Hexagonal BaCd2Cr6O12 from first principles

The starting structure is that of BaCa2In6O12 (P3), with In replaced by Cr, and Ca replaced by Cd.

VASP relaxed the atoms and the lattice in PBE+U, with PBE PAW potentials (O, Cr_pv, Cd, Ba_sv_GW), a 520 eV cutoff, Gaussian smearing of 0.05 eV, U = 3.7 eV on Cr d and 3×3×8 k-points along the computed cell's own vectors. r2SCAN was run once at that geometry, with no U, from the same starting spins. Its potential for Cr has the 3p shell in the core. The spins are collinear and spin–orbit coupling is left out, so no moment has an orbital part. An atom's moment is the part within a sphere round it, so the atoms' moments needn't add up to the cell's. In a test, such moments on V to Ni lay typically 0.2 to 0.4 μB from measured ordered moments. In a test, a search of spin orders like the one below ended with antiparallel spins for three in four known antiferromagnets, and with parallel ones for seven in eight ferromagnets.

Computing times, on virtual CPUs of a shared Intel Xeon server
Method | k-points | Work | Runs | Total CPU time
PBE+U (VASP) | 3×3×8 | 1 cell of 21 atoms, relaxed | 4 | 82 min
r2SCAN (VASP) | 3×3×8 | 1 cell of 21 atoms, fixed geometry | 1 | 37 min
A total includes any relaxation, mostly from another method's geometry, and further runs for band edges, spin states, other properties or references, whose cells and meshes can differ.

The PBE+U formation energy is against the pure elements, each relaxed by the same method but with no U on Cr. It includes the fitted corrections of Wang et al. (2021) that the Materials Project uses: −0.687 eV for each O and −1.999 eV for each Cr. In a test on known compounds, such values lay typically 0.05 eV per atom from measured enthalpies, and over 0.18 in one case of ten. It doesn't show whether the crystal is stable against other compounds.

The crystal is hexagonal (P-6). Its 21-atom cell in POSCAR format:
BaCd2Cr6O12
1.0
9.4495 0 0
-4.7248 8.1835 0
0 0 3.0667
O Cr Cd Ba
12 6 2 1
Direct
0.4036 0.5279 0.7449
0.4721 0.8758 0.7449
0.1242 0.5964 0.7449
0.5961 0.4755 0.2449
0.5245 0.1207 0.2449
0.8793 0.4039 0.2449
0.3167 0.2068 0.7449
0.7932 0.1098 0.7449
0.8902 0.6833 0.7449
0.7072 0.8069 0.2449
0.1931 0.9003 0.2449
0.0997 0.2928 0.2449
0.9872 0.345 0.7449
0.655 0.6422 0.7449
0.3578 0.0128 0.7449
0.0115 0.6527 0.2449
0.3473 0.3588 0.2449
0.6412 0.9885 0.2449
0.6667 0.3333 0.7449
0.3333 0.6667 0.2449
0 0 0.7449

Spin moments in μB, in the same order of atoms:
PBE+U: −0.04 −0.04 −0.04 −0.05 −0.05 −0.05 −0.03 −0.03 −0.03 −0.04 −0.04 −0.04 2.98 2.98 2.98 2.98 2.98 2.98 0.01 0.01 0.01
r2SCAN: −0.01 −0.01 −0.01 −0.02 −0.02 −0.02 0.00 0.00 0.00 −0.01 −0.01 −0.01 2.93 2.93 2.93 2.92 2.92 2.92 0.01 0.01 0.01

Net spin moment of the 21-atom cell: PBE+U gives 18.00 μB, r2SCAN gives 17.98 μB
Formation energy: PBE+U gives −2.210 eV/atom
Volume: PBE+U gives 11.29 Å³ per atom

In PBE+U the state given has parallel spins, and a gap at the computed k-points. Its spins started with sizes of 4 μB on Cr. The crystal was first relaxed from a start with parallel spins, and two other patterns of signs were then tried at that geometry. The first state is the one given. The nearest other had antiparallel spins that don't cancel, with a net moment of 6.00 μB for this cell, and lay 2 meV per atom of Cr above it. So small a difference leaves the true order open. The relaxation kept the symmetry of the atoms and their starting spins. Any distortions of under 0.02 Å were then averaged out. The crystal started in the space group P3 and ended in P-6.